Na2In4I3Cl3 (C2)

Na2In4I3Cl3 was derived from NaIn2I3 (Immm) by replacing 50% of the I by Cl in an ordered pattern.

The geometry is from r2SCAN (our DFT code, 500 eV cutoff) under symmetry constraints. Single-point runs followed with the hybrid HSE06 (our DFT code). Values from PBEsol (our DFT code) follow a separate relaxation.

Computing times, on virtual CPUs of a shared AMD EPYC server
Method | k-points | One run
r2SCAN (our DFT code) | 4×3×4 | 2.2 min on 1 CPU
PBEsol (our DFT code) | 4×3×4 | 78 s on 1 CPU
SCAN (VASP) | 4×3×4 | not given
mTASK (VASP) | 4×3×4 | not given
r2SCANh (our DFT code) | 2×2×2 | 52 s on 2 CPUs
HSE06 (our DFT code) | 2×2×2 | 64 s on 1 CPU
One run is the wall time to compute the 12-atom cell from scratch, at fixed geometry with those k-points, plus any analysis of its bands, orbitals and charges, which differs between methods.

Spin-orbit coupling is left out of the properties listed below, though the crystal holds I. The formation energy's elemental references include the I2 molecule.

{"space_group": "C2 (No. 5)", "abc_angstrom": [7.378, 14.882, 7.817], "angles": [90, 113.53, 90], "sites": [["Na", "4c", 0.2781, 0.2494, 0.2288], ["In", "4c", 0.1965, 0.0848, 0.7491], ["In", "4c", 0.1841, 0.9222, 0.2384], ["I", "2b", 0, 0.2789, 0.5], ["Cl", "2a", 0, 0.7096, 0], ["Cl", "2b", 0, 0.865, 0.5], ["I", "2a", 0, 0.417, 0], ["I", "2b", 0, 0.5791, 0.5], ["Cl", "2a", 0, 0.1378, 0]]}

Method | Band gap (eV) | Formation energy (eV/atom) | Volume per atom (Å³) | Bulk modulus (GPa)
r2SCAN | 1.76 | −1.130 | 32.79 | n/a
HSE06 | 2.02 | n/a | n/a | n/a
PBEsol | 1.18 | −0.983 | 30.84 | 18

In r2SCAN the gap is indirect; the valence edge is mainly In s and I p; the conduction edge is mainly In p. mTASK in the program VASP disagrees on the band gap, giving 2.86 eV. Local-orbital rev-vdW-DF2 in the program CP2K has no result, as its relaxation didn't settle in 14 steps.

At 0 K, r2SCAN finds a vibration that is very soft or unstable.